Relaxed structures: La2O3

Biaxial strain was applied to La2O3 in the (0001) plane. Positive strain is tensile. The atoms and the rest of the lattice relaxed, so that the only stress is the imposed one.

La2O3 (P-3m1), +0.75% biaxial strain in the (0001) plane, relaxed in PBEsol (VASP):
{"group": "P-3m1", "cell": {"a": 3.934, "c": 5.977}, "sites": [["La", "2d", "1/3", "2/3", 0.245], ["O", "1a", 0, 0, 0], ["O", "2d", "1/3", "2/3", 0.6475]]}

La2O3 (P-3m1), +2.25% biaxial strain in the (0001) plane, relaxed in PBEsol (VASP):
{"group": "P-3m1", "cell": {"a": 3.992, "c": 5.858}, "sites": [["La", "2d", "1/3", "2/3", 0.2439], ["O", "1a", 0, 0, 0], ["O", "2d", "1/3", "2/3", 0.6505]]}

La2O3 (P-3m1), +2.25% biaxial strain in the (0001) plane, other dimensions held, relaxed in PBEsol (VASP):
{"group": "P-3m1", "cell": {"a": 3.992, "c": 6.036}, "sites": [["La", "2d", "1/3", "2/3", 0.2474], ["O", "1a", 0, 0, 0], ["O", "2d", "1/3", "2/3", 0.6468]]}
